Relaxed structures: TiCo2Sn

In TiCo2Sn, every Sn atom was replaced by Be, Mn, Hg or Bi. Each began in the structure of TiCo2Sn, and the atoms and the lattice relaxed within its symmetry.

TiCo2Be (Fm-3m), relaxed in PBE (our DFT code):
{"group": "Fm-3m", "cell": {"a": 5.587}, "sites": [["Be", "4a", 0, 0, 0], ["Co", "8c", 0.25, 0.25, 0.25], ["Ti", "4b", 0, 0, 0.5]]}

TiCo2Be (Fm-3m), relaxed in LDA (VASP):
{"group": "Fm-3m", "cell": {"a": 5.468}, "sites": [["Be", "4a", 0, 0, 0], ["Co", "8c", 0.25, 0.25, 0.25], ["Ti", "4b", 0, 0, 0.5]]}

TiCo2Be (Fm-3m), relaxed in r2SCAN (our DFT code):
{"group": "Fm-3m", "cell": {"a": 5.543}, "sites": [["Be", "4a", 0, 0, 0], ["Co", "8c", 0.25, 0.25, 0.25], ["Ti", "4b", 0, 0, 0.5]]}

TiCo2Mn (Fm-3m), spin-polarized, relaxed in PBE (our DFT code):
{"group": "Fm-3m", "cell": {"a": 5.842}, "sites": [["Co", "8c", 0.25, 0.25, 0.25], ["Mn", "4a", 0, 0, 0], ["Ti", "4b", 0, 0, 0.5]]}

TiCo2Hg (Fm-3m), relaxed in LDA (VASP):
{"group": "Fm-3m", "cell": {"a": 5.927}, "sites": [["Co", "8c", 0.25, 0.25, 0.25], ["Hg", "4a", 0, 0, 0], ["Ti", "4b", 0, 0, 0.5]]}

TiCo2Bi (Fm-3m), spin-polarized, unstable to distortion according to a learned potential, relaxed in LDA (VASP) (doubtful):
{"group": "Fm-3m", "cell": {"a": 6.065}, "sites": [["Bi", "4a", 0, 0, 0], ["Co", "8c", 0.25, 0.25, 0.25], ["Ti", "4b", 0, 0, 0.5]]}

TiCo2Bi (Fm-3m), spin-polarized, unstable to distortion according to a learned potential, relaxed in r2SCAN (our DFT code) (doubtful):
{"group": "Fm-3m", "cell": {"a": 6.222}, "sites": [["Bi", "4a", 0, 0, 0], ["Co", "8c", 0.25, 0.25, 0.25], ["Ti", "4b", 0, 0, 0.5]]}

TiCo2Hg (Fm-3m), held on the lattice of TiCo2Sn, spin-polarized, relaxed in PBE (our DFT code):
{"group": "Fm-3m", "cell": {"a": 6.091}, "sites": [["Co", "8c", 0.25, 0.25, 0.25], ["Hg", "4a", 0, 0, 0], ["Ti", "4b", 0, 0, 0.5]]}

TiCo2Hg (Fm-3m), held on the lattice of TiCo2Sn, spin-polarized, relaxed in LDA (VASP):
{"group": "Fm-3m", "cell": {"a": 5.948}, "sites": [["Co", "8c", 0.25, 0.25, 0.25], ["Hg", "4a", 0, 0, 0], ["Ti", "4b", 0, 0, 0.5]]}

TiCo2Hg (Fm-3m), held on the lattice of TiCo2Sn, spin-polarized, relaxed in r2SCAN (our DFT code) (doubtful):
{"group": "Fm-3m", "cell": {"a": 6.057}, "sites": [["Co", "8c", 0.25, 0.25, 0.25], ["Hg", "4a", 0, 0, 0], ["Ti", "4b", 0, 0, 0.5]]}
